Relaxed structures: AlB4P3As2

In AlB4P3As2, one As atom in 14 (4-fold site) was replaced by N or Sb. All runs used one cell of 70 atoms, in which the atoms and the lattice relaxed.

AlB4P3As2 (R3m), relaxed in HSE06:
{"group": "R3m", "cell": {"a": 3.384, "c": 42.346}, "sites": [["Al", "3a", 0, 0, 0.0009], ["As", "3a", 0, 0, 0.1496], ["As", "3a", 0, 0, 0.9426], ["B", "3a", 0, 0, 0.1987], ["B", "3a", 0, 0, 0.4059], ["B", "3a", 0, 0, 0.5926], ["B", "3a", 0, 0, 0.7999], ["P", "3a", 0, 0, 0.3594], ["P", "3a", 0, 0, 0.5465], ["P", "3a", 0, 0, 0.7538]]}

AlB4P3As2 (R3m), relaxed in r2SCAN+D3(BJ)-ATM:
{"group": "R3m", "cell": {"a": 3.383, "c": 42.299}, "sites": [["Al", "3a", 0, 0, 0.9991], ["As", "3a", 0, 0, 0.0572], ["As", "3a", 0, 0, 0.8504], ["B", "3a", 0, 0, 0.2001], ["B", "3a", 0, 0, 0.4073], ["B", "3a", 0, 0, 0.5942], ["B", "3a", 0, 0, 0.8013], ["P", "3a", 0, 0, 0.2462], ["P", "3a", 0, 0, 0.4534], ["P", "3a", 0, 0, 0.6408]]}

AlB4P3As2 (R3m), relaxed in HISS:
{"group": "R3m", "cell": {"a": 3.372, "c": 42.178}, "sites": [["Al", "3a", 0, 0, 0.9991], ["As", "3a", 0, 0, 0.0574], ["As", "3a", 0, 0, 0.8503], ["B", "3a", 0, 0, 0.2001], ["B", "3a", 0, 0, 0.4073], ["B", "3a", 0, 0, 0.5941], ["B", "3a", 0, 0, 0.8013], ["P", "3a", 0, 0, 0.2462], ["P", "3a", 0, 0, 0.4535], ["P", "3a", 0, 0, 0.6407]]}

N substituting for As (4-fold site) in AlB4P3As2 (R3m), 1 in 14, relaxed in HSE06:
{"group": "R3", "cell": {"a": 8.888, "c": 42.075}, "sites": [["Al", "3a", 0, 0, 0.9993], ["Al", "9b", 0.0466, 0.8085, 0.6659], ["Al", "9b", 0.141, 0.4316, 0.999], ["As", "3a", 0, 0, 0.0576], ["As", "9b", 0.0469, 0.8095, 0.7245], ["As", "9b", 0.0577, 0.8114, 0.5168], ["As", "9b", 0.1401, 0.4289, 0.058], ["As", "9b", 0.1414, 0.4209, 0.8501], ["B", "3a", 0, 0, 0.1998], ["B", "3a", 0, 0, 0.4077], ["B", "3a", 0, 0, 0.5938], ["B", "3a", 0, 0, 0.8097], ["B", "9b", 0.038, 0.8411, 0.8641], ["B", "9b", 0.0444, 0.8064, 0.2593], ["B", "9b", 0.0484, 0.8095, 0.0742], ["B", "9b", 0.0485, 0.811, 0.4681], ["B", "9b", 0.1425, 0.4292, 0.8014], ["B", "9b", 0.1429, 0.4292, 0.594], ["B", "9b", 0.1459, 0.4329, 0.4087], ["B", "9b", 0.1469, 0.4249, 0.1998], ["N", "3a", 0, 0, 0.8502], ["P", "3a", 0, 0, 0.2456], ["P", "3a", 0, 0, 0.4538], ["P", "3a", 0, 0, 0.6405], ["P", "9b", 0.0429, 0.8058, 0.3063], ["P", "9b", 0.0455, 0.8164, 0.9113], ["P", "9b", 0.0473, 0.8088, 0.1204], ["P", "9b", 0.1422, 0.4281, 0.6406], ["P", "9b", 0.1436, 0.4276, 0.2459], ["P", "9b", 0.1443, 0.4308, 0.4555]]}

N substituting for As (4-fold site) in AlB4P3As2 (R3m), 1 in 14, relaxed in PBEsol:
{"group": "R3", "cell": {"a": 8.847, "c": 42.182}, "sites": [["Al", "3a", 0, 0, 0.9997], ["Al", "9b", 0.0463, 0.8083, 0.6663], ["Al", "9b", 0.1411, 0.4335, 0.9995], ["As", "3a", 0, 0, 0.0577], ["As", "9b", 0.0469, 0.8095, 0.7247], ["As", "9b", 0.0579, 0.8112, 0.5168], ["As", "9b", 0.1399, 0.429, 0.0583], ["As", "9b", 0.1417, 0.4206, 0.85], ["B", "3a", 0, 0, 0.1997], ["B", "3a", 0, 0, 0.408], ["B", "3a", 0, 0, 0.5936], ["B", "3a", 0, 0, 0.8098], ["B", "9b", 0.0377, 0.8419, 0.864], ["B", "9b", 0.044, 0.806, 0.259], ["B", "9b", 0.0484, 0.8096, 0.0745], ["B", "9b", 0.0484, 0.8108, 0.4682], ["B", "9b", 0.1425, 0.4293, 0.8014], ["B", "9b", 0.1427, 0.429, 0.5938], ["B", "9b", 0.1461, 0.4331, 0.4091], ["B", "9b", 0.147, 0.4246, 0.1998], ["N", "3a", 0, 0, 0.8502], ["P", "3a", 0, 0, 0.2453], ["P", "3a", 0, 0, 0.4539], ["P", "3a", 0, 0, 0.6399], ["P", "9b", 0.0416, 0.8047, 0.3056], ["P", "9b", 0.0453, 0.8165, 0.9111], ["P", "9b", 0.0473, 0.8088, 0.1205], ["P", "9b", 0.1413, 0.4278, 0.6402], ["P", "9b", 0.1436, 0.4276, 0.2457], ["P", "9b", 0.1447, 0.4313, 0.4557]]}

N substituting for As (4-fold site) in AlB4P3As2 (R3m), 1 in 14, relaxed in r2SCAN:
{"group": "R3", "cell": {"a": 8.918, "c": 42.155}, "sites": [["Al", "3a", 0, 0, 0.0007], ["Al", "9b", 0.0435, 0.2354, 0.6677], ["Al", "9b", 0.142, 0.7134, 0.0008], ["As", "3a", 0, 0, 0.9426], ["As", "9b", 0.0447, 0.2378, 0.6089], ["As", "9b", 0.0535, 0.2456, 0.8166], ["As", "9b", 0.1429, 0.7136, 0.9424], ["As", "9b", 0.1447, 0.7241, 0.1499], ["B", "3a", 0, 0, 0.1905], ["B", "3a", 0, 0, 0.406], ["B", "3a", 0, 0, 0.5924], ["B", "3a", 0, 0, 0.8001], ["B", "9b", 0.0464, 0.2339, 0.2581], ["B", "9b", 0.0465, 0.2374, 0.8653], ["B", "9b", 0.047, 0.2373, 0.0725], ["B", "9b", 0.055, 0.2416, 0.4668], ["B", "9b", 0.14, 0.7114, 0.4071], ["B", "9b", 0.1429, 0.7149, 0.5926], ["B", "9b", 0.1443, 0.7152, 0.1986], ["B", "9b", 0.1735, 0.7049, 0.8024], ["N", "3a", 0, 0, 0.1498], ["P", "3a", 0, 0, 0.3594], ["P", "3a", 0, 0, 0.5463], ["P", "3a", 0, 0, 0.7544], ["P", "9b", 0.0469, 0.2361, 0.2113], ["P", "9b", 0.0475, 0.2386, 0.0259], ["P", "9b", 0.0492, 0.239, 0.4207], ["P", "9b", 0.1397, 0.7105, 0.3602], ["P", "9b", 0.1422, 0.7139, 0.5464], ["P", "9b", 0.1497, 0.7121, 0.7552]]}

N substituting for As (4-fold site) in AlB4P3As2 (R3m), 1 in 14, relaxed in r2SCAN+D3(BJ)-ATM:
{"group": "R3", "cell": {"a": 8.889, "c": 42.036}, "sites": [["Al", "3a", 0, 0, 0.9994], ["Al", "9b", 0.0466, 0.8086, 0.6659], ["Al", "9b", 0.1411, 0.4315, 0.9991], ["As", "3a", 0, 0, 0.0574], ["As", "9b", 0.0469, 0.8095, 0.7243], ["As", "9b", 0.0575, 0.8113, 0.5168], ["As", "9b", 0.1402, 0.4289, 0.0578], ["As", "9b", 0.1414, 0.4211, 0.8501], ["B", "3a", 0, 0, 0.1999], ["B", "3a", 0, 0, 0.4076], ["B", "3a", 0, 0, 0.5939], ["B", "3a", 0, 0, 0.8095], ["B", "9b", 0.0382, 0.8402, 0.8642], ["B", "9b", 0.0446, 0.8066, 0.2595], ["B", "9b", 0.0483, 0.8095, 0.0741], ["B", "9b", 0.0485, 0.811, 0.4681], ["B", "9b", 0.1424, 0.4292, 0.8013], ["B", "9b", 0.143, 0.4293, 0.5941], ["B", "9b", 0.1459, 0.4328, 0.4086], ["B", "9b", 0.1467, 0.425, 0.1999], ["N", "3a", 0, 0, 0.8502], ["P", "3a", 0, 0, 0.2456], ["P", "3a", 0, 0, 0.4537], ["P", "3a", 0, 0, 0.6406], ["P", "9b", 0.0433, 0.8061, 0.3065], ["P", "9b", 0.0455, 0.8163, 0.9114], ["P", "9b", 0.0473, 0.8088, 0.1203], ["P", "9b", 0.1422, 0.4281, 0.6408], ["P", "9b", 0.1436, 0.4277, 0.2459], ["P", "9b", 0.1442, 0.4307, 0.4554]]}

N substituting for As (4-fold site) in AlB4P3As2 (R3m), 1 in 14, relaxed in HISS:
{"group": "R3", "cell": {"a": 8.858, "c": 41.911}, "sites": [["Al", "3a", 0, 0, 0.9993], ["Al", "9b", 0.0466, 0.8085, 0.6659], ["Al", "9b", 0.1409, 0.4312, 0.999], ["As", "3a", 0, 0, 0.0575], ["As", "9b", 0.0469, 0.8095, 0.7244], ["As", "9b", 0.0576, 0.8114, 0.5168], ["As", "9b", 0.1402, 0.4289, 0.058], ["As", "9b", 0.1412, 0.421, 0.8501], ["B", "3a", 0, 0, 0.1998], ["B", "3a", 0, 0, 0.4076], ["B", "3a", 0, 0, 0.5938], ["B", "3a", 0, 0, 0.8097], ["B", "9b", 0.0382, 0.8407, 0.8641], ["B", "9b", 0.0444, 0.8064, 0.2594], ["B", "9b", 0.0483, 0.8095, 0.0741], ["B", "9b", 0.0485, 0.811, 0.4681], ["B", "9b", 0.1424, 0.4292, 0.8014], ["B", "9b", 0.1429, 0.4292, 0.594], ["B", "9b", 0.1459, 0.4328, 0.4086], ["B", "9b", 0.1469, 0.425, 0.1998], ["N", "3a", 0, 0, 0.8502], ["P", "3a", 0, 0, 0.2456], ["P", "3a", 0, 0, 0.4537], ["P", "3a", 0, 0, 0.6406], ["P", "9b", 0.0432, 0.8061, 0.3064], ["P", "9b", 0.0455, 0.8163, 0.9114], ["P", "9b", 0.0472, 0.8088, 0.1203], ["P", "9b", 0.1424, 0.4281, 0.6407], ["P", "9b", 0.1436, 0.4277, 0.2459], ["P", "9b", 0.1443, 0.4307, 0.4555]]}

Sb substituting for As (4-fold site) in AlB4P3As2 (R3m), 1 in 14, relaxed in HSE06:
{"group": "R3", "cell": {"a": 8.979, "c": 42.451}, "sites": [["Al", "3a", 0, 0, 0.999], ["Al", "9b", 0.048, 0.8099, 0.6657], ["Al", "9b", 0.1437, 0.4274, 0.9991], ["As", "3a", 0, 0, 0.0573], ["As", "9b", 0.0437, 0.8086, 0.5171], ["As", "9b", 0.0479, 0.8095, 0.7239], ["As", "9b", 0.1432, 0.4313, 0.8505], ["As", "9b", 0.144, 0.4284, 0.0572], ["B", "3a", 0, 0, 0.2002], ["B", "3a", 0, 0, 0.4072], ["B", "3a", 0, 0, 0.5942], ["B", "3a", 0, 0, 0.7984], ["B", "9b", 0.0471, 0.8089, 0.4679], ["B", "9b", 0.0473, 0.8095, 0.074], ["B", "9b", 0.049, 0.8109, 0.2613], ["B", "9b", 0.0511, 0.7985, 0.8677], ["B", "9b", 0.1412, 0.4301, 0.2002], ["B", "9b", 0.1417, 0.4269, 0.4069], ["B", "9b", 0.1428, 0.4282, 0.5941], ["B", "9b", 0.143, 0.4284, 0.8013], ["P", "3a", 0, 0, 0.2465], ["P", "3a", 0, 0, 0.4534], ["P", "3a", 0, 0, 0.6407], ["P", "9b", 0.0477, 0.8098, 0.1201], ["P", "9b", 0.0485, 0.807, 0.9134], ["P", "9b", 0.0495, 0.811, 0.3077], ["P", "9b", 0.1424, 0.4279, 0.4527], ["P", "9b", 0.1426, 0.429, 0.2463], ["P", "9b", 0.1431, 0.4287, 0.6406], ["Sb", "3a", 0, 0, 0.8505]]}

Sb substituting for As (4-fold site) in AlB4P3As2 (R3m), 1 in 14, relaxed in PBEsol:
{"group": "R3", "cell": {"a": 8.962, "c": 42.45}, "sites": [["Al", "3a", 0, 0, 0.0009], ["Al", "9b", 0.05, 0.2395, 0.6674], ["Al", "9b", 0.1433, 0.7147, 0.0009], ["As", "3a", 0, 0, 0.9425], ["As", "9b", 0.0449, 0.2352, 0.8162], ["As", "9b", 0.049, 0.2383, 0.6094], ["As", "9b", 0.142, 0.7102, 0.1496], ["As", "9b", 0.1429, 0.7146, 0.9426], ["B", "3a", 0, 0, 0.2017], ["B", "3a", 0, 0, 0.406], ["B", "3a", 0, 0, 0.5926], ["B", "3a", 0, 0, 0.7998], ["B", "9b", 0.0442, 0.2364, 0.4665], ["B", "9b", 0.0479, 0.2383, 0.8654], ["B", "9b", 0.0479, 0.2384, 0.0727], ["B", "9b", 0.0481, 0.2399, 0.2597], ["B", "9b", 0.1315, 0.7179, 0.7989], ["B", "9b", 0.1423, 0.7138, 0.1988], ["B", "9b", 0.1428, 0.7139, 0.5925], ["B", "9b", 0.1443, 0.7158, 0.4055], ["P", "3a", 0, 0, 0.3596], ["P", "3a", 0, 0, 0.5465], ["P", "3a", 0, 0, 0.7536], ["P", "9b", 0.0469, 0.2376, 0.4204], ["P", "9b", 0.0477, 0.2379, 0.0263], ["P", "9b", 0.0479, 0.2389, 0.2138], ["P", "9b", 0.1403, 0.7152, 0.7533], ["P", "9b", 0.1431, 0.7144, 0.5465], ["P", "9b", 0.1445, 0.7165, 0.3592], ["Sb", "3a", 0, 0, 0.1496]]}

Sb substituting for As (4-fold site) in AlB4P3As2 (R3m), 1 in 14, relaxed in r2SCAN:
{"group": "R3", "cell": {"a": 9.009, "c": 42.525}, "sites": [["Al", "3a", 0, 0, 0.9989], ["Al", "9b", 0.048, 0.8099, 0.6656], ["Al", "9b", 0.1437, 0.4275, 0.9991], ["As", "3a", 0, 0, 0.0572], ["As", "9b", 0.0437, 0.8086, 0.5171], ["As", "9b", 0.0479, 0.8095, 0.7237], ["As", "9b", 0.1432, 0.4314, 0.8505], ["As", "9b", 0.144, 0.4284, 0.057], ["B", "3a", 0, 0, 0.2003], ["B", "3a", 0, 0, 0.4072], ["B", "3a", 0, 0, 0.5943], ["B", "3a", 0, 0, 0.7984], ["B", "9b", 0.0471, 0.8089, 0.4679], ["B", "9b", 0.0473, 0.8095, 0.0739], ["B", "9b", 0.049, 0.8109, 0.2614], ["B", "9b", 0.0511, 0.7984, 0.8678], ["B", "9b", 0.1412, 0.4301, 0.2002], ["B", "9b", 0.1416, 0.4268, 0.4068], ["B", "9b", 0.1427, 0.4281, 0.5943], ["B", "9b", 0.143, 0.4284, 0.8012], ["P", "3a", 0, 0, 0.2465], ["P", "3a", 0, 0, 0.4533], ["P", "3a", 0, 0, 0.6409], ["P", "9b", 0.0477, 0.8098, 0.12], ["P", "9b", 0.0485, 0.8069, 0.9134], ["P", "9b", 0.0494, 0.8109, 0.3078], ["P", "9b", 0.1425, 0.4279, 0.4526], ["P", "9b", 0.1426, 0.429, 0.2464], ["P", "9b", 0.1431, 0.4288, 0.6408], ["Sb", "3a", 0, 0, 0.8505]]}

Sb substituting for As (4-fold site) in AlB4P3As2 (R3m), 1 in 14, relaxed in r2SCAN+D3(BJ)-ATM:
{"group": "R3", "cell": {"a": 8.978, "c": 42.404}, "sites": [["Al", "3a", 0, 0, 0.999], ["Al", "9b", 0.048, 0.8099, 0.6657], ["Al", "9b", 0.1437, 0.4275, 0.9991], ["As", "3a", 0, 0, 0.0572], ["As", "9b", 0.0436, 0.8086, 0.5171], ["As", "9b", 0.0479, 0.8095, 0.7237], ["As", "9b", 0.1432, 0.4314, 0.8505], ["As", "9b", 0.144, 0.4284, 0.057], ["B", "3a", 0, 0, 0.2003], ["B", "3a", 0, 0, 0.4072], ["B", "3a", 0, 0, 0.5943], ["B", "3a", 0, 0, 0.7983], ["B", "9b", 0.0471, 0.8089, 0.4679], ["B", "9b", 0.0473, 0.8095, 0.0739], ["B", "9b", 0.049, 0.8109, 0.2614], ["B", "9b", 0.0512, 0.7983, 0.8678], ["B", "9b", 0.1412, 0.4301, 0.2002], ["B", "9b", 0.1416, 0.4268, 0.4068], ["B", "9b", 0.1428, 0.4282, 0.5942], ["B", "9b", 0.143, 0.4284, 0.8012], ["P", "3a", 0, 0, 0.2465], ["P", "3a", 0, 0, 0.4533], ["P", "3a", 0, 0, 0.6408], ["P", "9b", 0.0477, 0.8098, 0.12], ["P", "9b", 0.0485, 0.8069, 0.9134], ["P", "9b", 0.0494, 0.8109, 0.3078], ["P", "9b", 0.1425, 0.4279, 0.4527], ["P", "9b", 0.1426, 0.429, 0.2464], ["P", "9b", 0.1431, 0.4288, 0.6408], ["Sb", "3a", 0, 0, 0.8504]]}

Sb substituting for As (4-fold site) in AlB4P3As2 (R3m), 1 in 14, relaxed in HISS:
{"group": "R3", "cell": {"a": 8.949, "c": 42.282}, "sites": [["Al", "3a", 0, 0, 0.999], ["Al", "9b", 0.048, 0.8099, 0.6657], ["Al", "9b", 0.1436, 0.4276, 0.9991], ["As", "3a", 0, 0, 0.0573], ["As", "9b", 0.0437, 0.8086, 0.5171], ["As", "9b", 0.0479, 0.8095, 0.7239], ["As", "9b", 0.1432, 0.4313, 0.8505], ["As", "9b", 0.144, 0.4284, 0.0572], ["B", "3a", 0, 0, 0.2002], ["B", "3a", 0, 0, 0.4072], ["B", "3a", 0, 0, 0.5942], ["B", "3a", 0, 0, 0.7985], ["B", "9b", 0.0471, 0.8089, 0.4679], ["B", "9b", 0.0473, 0.8095, 0.0739], ["B", "9b", 0.049, 0.8109, 0.2613], ["B", "9b", 0.0511, 0.7986, 0.8677], ["B", "9b", 0.1412, 0.4301, 0.2001], ["B", "9b", 0.1417, 0.4269, 0.4068], ["B", "9b", 0.1428, 0.4282, 0.5942], ["B", "9b", 0.143, 0.4284, 0.8013], ["P", "3a", 0, 0, 0.2465], ["P", "3a", 0, 0, 0.4534], ["P", "3a", 0, 0, 0.6408], ["P", "9b", 0.0477, 0.8098, 0.12], ["P", "9b", 0.0485, 0.807, 0.9134], ["P", "9b", 0.0493, 0.8108, 0.3077], ["P", "9b", 0.1425, 0.4279, 0.4527], ["P", "9b", 0.1426, 0.429, 0.2463], ["P", "9b", 0.143, 0.4288, 0.6407], ["Sb", "3a", 0, 0, 0.8504]]}
